Relaxed structures: OsSi

Films of OsSi with (001) faces were cut to different thicknesses. Each has the bulk's composition, and bare surfaces. The in-plane lattice was held at the bulk's, and all atoms relaxed.

The (001) surface of OsSi (P213), 4.8 Å film, relaxed in PBE (VASP):
8
Lattice="4.793 0 0 0 4.793 0 0 0 16.973" pbc="T T F"
Si 0.95 0.78 6.797
Os 1.679 3.188 7.035
Si 3.375 1.589 7.66
Os 4.029 4.029 7.823
Os 0.764 1.633 9.15
Si 1.418 3.986 9.313
Os 3.114 0.791 9.938
Si 3.843 3.176 10.176

The (001) surface of OsSi (P213), 7.2 Å film, relaxed in PBE (VASP):
12
Lattice="4.793 0 0 0 4.793 0 0 0 19.3694" pbc="T T F"
Si 1.17 0.606 6.881
Os 1.602 3.012 7.021
Si 3.675 1.877 7.291
Os 3.919 4.3 7.898
Si 1.331 4.011 9.128
Os 0.483 1.652 9.211
Os 2.879 0.745 10.158
Si 3.728 3.179 10.242
Os 1.522 2.889 11.471
Si 1.279 0.52 12.078
Os 3.999 4.178 12.348
Si 3.567 1.791 12.488

The (001) surface of OsSi (P213), 9.6 Å film, relaxed in PBE (VASP):
16
Lattice="4.793 0 0 0 4.793 0 0 0 21.7659" pbc="T T F"
Si 0.974 0.742 6.724
Os 1.726 3.153 7
Si 3.325 1.613 7.835
Os 4.082 4.139 7.913
Si 1.488 4.037 9.113
Os 0.62 1.667 9.185
Os 3.047 0.66 10.277
Si 3.928 3.162 10.32
Si 0.865 0.765 11.446
Os 1.746 3.057 11.488
Os 4.173 4.063 12.581
Si 3.305 1.641 12.653
Os 0.711 1.743 13.853
Si 1.468 4.009 13.931
Os 3.067 0.756 14.766
Si 3.819 3.138 15.042
